Relaxed structures: VS2

A uniaxial stress strained VS2 along [11-20]. Positive strain is tensile. The atoms and the rest of the lattice relaxed, so that the only stress is the imposed one.

VS2 (P-3m1), -1.2% uniaxial strain along [11-20], spin-polarized, relaxed in r2SCAN+D3(BJ) (our DFT code):
{"group": "C2/m", "cell": {"a": 5.629, "b": 3.208, "c": 5.727, "beta": 90.19}, "sites": [["S", "4i", 0.1666, 0.5, 0.7506], ["V", "2a", 0, 0, 0]]}

VS2 (P-3m1), -1.2% uniaxial strain along [11-20], spin-polarized, relaxed in rVV10 (our DFT code):
{"group": "C2/m", "cell": {"a": 5.621, "b": 3.204, "c": 5.846, "beta": 90.28}, "sites": [["S", "4i", 0.1662, 0.5, 0.7491], ["V", "2a", 0, 0, 0]]}

VS2 (P-3m1), -1.2% uniaxial strain along [11-20], spin-polarized, relaxed in LDA (VASP):
{"group": "C2/m", "cell": {"a": 5.398, "b": 3.072, "c": 5.577, "beta": 90.33}, "sites": [["S", "4i", 0.1663, 0.5, 0.7375], ["V", "2a", 0, 0, 0]]}

VS2 (P-3m1), -1.2% uniaxial strain along [11-20], spin-polarized, relaxed in HSE06+D3(BJ) (our DFT code):
{"group": "C2/m", "cell": {"a": 5.584, "b": 3.183, "c": 5.52, "beta": 90.26}, "sites": [["S", "4i", 0.1663, 0.5, 0.744], ["V", "2a", 0, 0, 0]]}

VS2 (P-3m1), +1.2% uniaxial strain along [11-20], spin-polarized, relaxed in r2SCAN+D3(BJ) (our DFT code):
{"group": "C2/m", "cell": {"a": 5.613, "b": 3.286, "c": 5.682, "beta": 90.23}, "sites": [["S", "4i", 0.167, 0.5, 0.2489], ["V", "2a", 0, 0, 0]]}

VS2 (P-3m1), +1.2% uniaxial strain along [11-20], spin-polarized, relaxed in rVV10 (our DFT code):
{"group": "C2/m", "cell": {"a": 5.615, "b": 3.282, "c": 5.79, "beta": 90.25}, "sites": [["S", "4i", 0.167, 0.5, 0.2509], ["V", "2a", 0, 0, 0]]}

VS2 (P-3m1), +1.2% uniaxial strain along [11-20], spin-polarized, relaxed in LDA (VASP) (doubtful):
{"group": "C2/m", "cell": {"a": 5.375, "b": 3.146, "c": 5.538, "beta": 90.29}, "sites": [["S", "4i", 0.1669, 0.5, 0.2624], ["V", "2a", 0, 0, 0]]}

VS2 (P-3m1), +1.2% uniaxial strain along [11-20], spin-polarized, relaxed in HSE06+D3(BJ) (our DFT code):
{"group": "C2/m", "cell": {"a": 5.571, "b": 3.26, "c": 5.49, "beta": 90.24}, "sites": [["S", "4i", 0.1669, 0.5, 0.2551], ["V", "2a", 0, 0, 0]]}

VS2 (P-3m1), +2.4% uniaxial strain along [11-20], spin-polarized, relaxed in r2SCAN+D3(BJ) (our DFT code):
{"group": "C2/m", "cell": {"a": 5.594, "b": 3.325, "c": 5.665, "beta": 90.46}, "sites": [["S", "4i", 0.1675, 0.5, 0.2488], ["V", "2a", 0, 0, 0]]}

VS2 (P-3m1), +2.4% uniaxial strain along [11-20], spin-polarized, relaxed in rVV10 (our DFT code):
{"group": "C2/m", "cell": {"a": 5.614, "b": 3.321, "c": 5.761, "beta": 90.48}, "sites": [["S", "4i", 0.1674, 0.5, 0.2509], ["V", "2a", 0, 0, 0]]}

VS2 (P-3m1), +2.4% uniaxial strain along [11-20], spin-polarized, relaxed in LDA (VASP) (doubtful):
{"group": "C2/m", "cell": {"a": 5.365, "b": 3.184, "c": 5.517, "beta": 90.56}, "sites": [["S", "4i", 0.1671, 0.5, 0.2624], ["V", "2a", 0, 0, 0]]}

VS2 (P-3m1), +2.4% uniaxial strain along [11-20], spin-polarized, relaxed in HSE06+D3(BJ) (our DFT code):
{"group": "C2/m", "cell": {"a": 5.564, "b": 3.299, "c": 5.475, "beta": 90.46}, "sites": [["S", "4i", 0.1671, 0.5, 0.2547], ["V", "2a", 0, 0, 0]]}

VS2 (P-3m1), +2.4% uniaxial strain along [11-20], other dimensions held, spin-polarized, relaxed in r2SCAN+D3(BJ) (our DFT code):
{"group": "C2/m", "cell": {"a": 5.623, "b": 3.325, "c": 5.703, "beta": 90.0}, "sites": [["S", "4i", 0.1658, 0.5, 0.7532], ["V", "2a", 0, 0, 0]]}

VS2 (P-3m1), +2.4% uniaxial strain along [11-20], other dimensions held, spin-polarized, relaxed in rVV10 (our DFT code):
{"group": "C2/m", "cell": {"a": 5.618, "b": 3.321, "c": 5.818, "beta": 90.0}, "sites": [["S", "4i", 0.1654, 0.5, 0.7513], ["V", "2a", 0, 0, 0]]}

VS2 (P-3m1), +2.4% uniaxial strain along [11-20], other dimensions held, spin-polarized, relaxed in HSE06+D3(BJ) (our DFT code):
{"group": "C2/m", "cell": {"a": 5.58, "b": 3.299, "c": 5.51, "beta": 90.0}, "sites": [["S", "4i", 0.1655, 0.5, 0.7469], ["V", "2a", 0, 0, 0]]}
